Relaxed structures: ZrTiVN

Biaxial strain was applied to ZrTiVN in the (0001) plane. Positive strain is tensile. Indices refer to the conventional cell of the ordered crystal (P-6m2). The atoms and the rest of the lattice relaxed, so that the only stress is the imposed one.

ZrTiVN (P-6m2), relaxed in PBEsol (VASP):
{"group": "P-6m2", "cell": {"a": 3.009, "c": 14.224}, "sites": [["N", "2g", 0, 0, 0.2353], ["Ti", "2h", "1/3", "2/3", 0.1544], ["V", "1d", "1/3", "2/3", 0.5], ["V", "1e", "2/3", "1/3", 0], ["Zr", "2i", "2/3", "1/3", 0.3344]]}

ZrTiVN (P-6m2), relaxed in r2SCAN (VASP):
{"group": "P-6m2", "cell": {"a": 3.035, "c": 14.336}, "sites": [["N", "2g", 0, 0, 0.2361], ["Ti", "2h", "1/3", "2/3", 0.1544], ["V", "1d", "1/3", "2/3", 0.5], ["V", "1e", "2/3", "1/3", 0], ["Zr", "2i", "2/3", "1/3", 0.3355]]}

ZrTiVN (P-6m2), relaxed in vdW-DF2 (SIESTA):
{"group": "P-6m2", "cell": {"a": 3.102, "c": 14.583}, "sites": [["N", "2g", 0, 0, 0.2351], ["Ti", "2h", "1/3", "2/3", 0.1532], ["V", "1d", "1/3", "2/3", 0.5], ["V", "1e", "2/3", "1/3", 0], ["Zr", "2i", "2/3", "1/3", 0.3365]]}

ZrTiVN (P-6m2), -1% biaxial strain in the (0001) plane, relaxed in PBEsol (VASP):
{"group": "P-6m2", "cell": {"a": 2.979, "c": 14.316}, "sites": [["N", "2g", 0, 0, 0.2349], ["Ti", "2h", "1/3", "2/3", 0.1542], ["V", "1d", "1/3", "2/3", 0.5], ["V", "1e", "2/3", "1/3", 0], ["Zr", "2i", "2/3", "1/3", 0.3343]]}

ZrTiVN (P-6m2), -1% biaxial strain in the (0001) plane, relaxed in vdW-DF2 (SIESTA):
{"group": "P-6m2", "cell": {"a": 3.071, "c": 14.675}, "sites": [["N", "2g", 0, 0, 0.2347], ["Ti", "2h", "1/3", "2/3", 0.153], ["V", "1d", "1/3", "2/3", 0.5], ["V", "1e", "2/3", "1/3", 0], ["Zr", "2i", "2/3", "1/3", 0.3363]]}

ZrTiVN (P-6m2), -2% biaxial strain in the (0001) plane, relaxed in PBEsol (VASP):
{"group": "P-6m2", "cell": {"a": 2.949, "c": 14.413}, "sites": [["N", "2g", 0, 0, 0.2343], ["Ti", "2h", "1/3", "2/3", 0.154], ["V", "1d", "1/3", "2/3", 0.5], ["V", "1e", "2/3", "1/3", 0], ["Zr", "2i", "2/3", "1/3", 0.334]]}

ZrTiVN (P-6m2), -2% biaxial strain in the (0001) plane, relaxed in vdW-DF2 (SIESTA):
{"group": "P-6m2", "cell": {"a": 3.04, "c": 14.766}, "sites": [["N", "2g", 0, 0, 0.2342], ["Ti", "2h", "1/3", "2/3", 0.1528], ["V", "1d", "1/3", "2/3", 0.5], ["V", "1e", "2/3", "1/3", 0], ["Zr", "2i", "2/3", "1/3", 0.336]]}

ZrTiVN (P-6m2), -3% biaxial strain in the (0001) plane, relaxed in PBEsol (VASP):
{"group": "P-6m2", "cell": {"a": 2.919, "c": 14.512}, "sites": [["N", "2g", 0, 0, 0.2337], ["Ti", "2h", "1/3", "2/3", 0.1537], ["V", "1d", "1/3", "2/3", 0.5], ["V", "1e", "2/3", "1/3", 0], ["Zr", "2i", "2/3", "1/3", 0.3337]]}

ZrTiVN (P-6m2), -3% biaxial strain in the (0001) plane, relaxed in r2SCAN (VASP):
{"group": "P-6m2", "cell": {"a": 2.944, "c": 14.604}, "sites": [["N", "2g", 0, 0, 0.2345], ["Ti", "2h", "1/3", "2/3", 0.1536], ["V", "1d", "1/3", "2/3", 0.5], ["V", "1e", "2/3", "1/3", 0], ["Zr", "2i", "2/3", "1/3", 0.3349]]}

ZrTiVN (P-6m2), -3% biaxial strain in the (0001) plane, relaxed in vdW-DF2 (SIESTA):
{"group": "P-6m2", "cell": {"a": 3.009, "c": 14.868}, "sites": [["N", "2g", 0, 0, 0.2336], ["Ti", "2h", "1/3", "2/3", 0.1526], ["V", "1d", "1/3", "2/3", 0.5], ["V", "1e", "2/3", "1/3", 0], ["Zr", "2i", "2/3", "1/3", 0.3356]]}

ZrTiVN (P-6m2), -3% biaxial strain in the (0001) plane, other dimensions held, relaxed in PBEsol (VASP):
{"group": "P-6m2", "cell": {"a": 2.919, "c": 14.224}, "sites": [["N", "2g", 0, 0, 0.2341], ["Ti", "2h", "1/3", "2/3", 0.1526], ["V", "1d", "1/3", "2/3", 0.5], ["V", "1e", "2/3", "1/3", 0], ["Zr", "2i", "2/3", "1/3", 0.3349]]}

ZrTiVN (P-6m2), -3% biaxial strain in the (0001) plane, other dimensions held, relaxed in vdW-DF2 (SIESTA):
{"group": "P-6m2", "cell": {"a": 3.009, "c": 14.582}, "sites": [["N", "2g", 0, 0, 0.2341], ["Ti", "2h", "1/3", "2/3", 0.1517], ["V", "1d", "1/3", "2/3", 0.5], ["V", "1e", "2/3", "1/3", 0], ["Zr", "2i", "2/3", "1/3", 0.3368]]}
